Cubic LaSc3Al4O12 from first principles

This crystal was derived from LaRuO3 (R3m; itself made from BiFeO3 by substitution) by replacing Ru by Al, then replacing 75% of the La by Sc in an ordered pattern.

VASP relaxed the cell in r2SCAN, with PBE PAW potentials (O, Al, Sc_sv, La), a 520 eV cutoff, Gaussian smearing of 0.02 eV. That geometry also served for the hybrid HSE06 (VASP). A copy was also relaxed with PBEsol (VASP).

Computing times, on virtual CPUs of a shared Intel Xeon server
Method | k-points | One run
r2SCAN (VASP) | 4×4×4 | 2.6 min on 2 CPUs
PBEsol (VASP) | 4×4×4 | 1.9 min on 1 CPU
mBJ (VASP) | 4×4×4 | 6.9 min on 1 CPU
HSE06 (VASP) | 2×2×2 | 5.6 min on 4 CPUs
One run is the wall time to compute the 20-atom cell from scratch, at fixed geometry with those k-points, plus any analysis of its bands, orbitals and charges, which differs between methods.

A machine-learned potential finds that this structure, once disturbed, distorts and gains at least 283 meV per atom.

data_LaSc3Al4O12
_symmetry_space_group_name_H-M 'Im-3m'
_symmetry_Int_Tables_number 229
_cell_length_a 7.311
_cell_length_b 7.311
_cell_length_c 7.311
_cell_angle_alpha 90
_cell_angle_beta 90
_cell_angle_gamma 90
loop_
_atom_site_label
_atom_site_fract_x
_atom_site_fract_y
_atom_site_fract_z
O1 0 0.2541 0.2541
Al1 0.25 0.25 0.25
Sc1 0 0 0.5
La1 0 0 0

Property | Method and value
Band gap (eV) | r2SCAN gives 2.10, HSE06 gives 3.15, PBEsol gives 1.71
Formation energy (eV/atom) | r2SCAN gives −3.319, PBEsol gives −3.093
Volume per atom (Å³) | r2SCAN gives 9.77, PBEsol gives 9.74
Harmonic-mean electron mass (m_e) | r2SCAN gives 0.708, PBEsol gives 0.645
Harmonic-mean hole mass (m_e) | r2SCAN gives 0.72, PBEsol gives 0.69

In r2SCAN the gap is indirect; the valence edge is mainly O p; the conduction edge is mainly Sc d. mBJ in the program VASP disagrees on the harmonic-mean electron mass, giving 0.976 m_e.

At 0 K, PBEsol finds it unstable, with imaginary vibration at the zone centre (down to 336i cm⁻¹).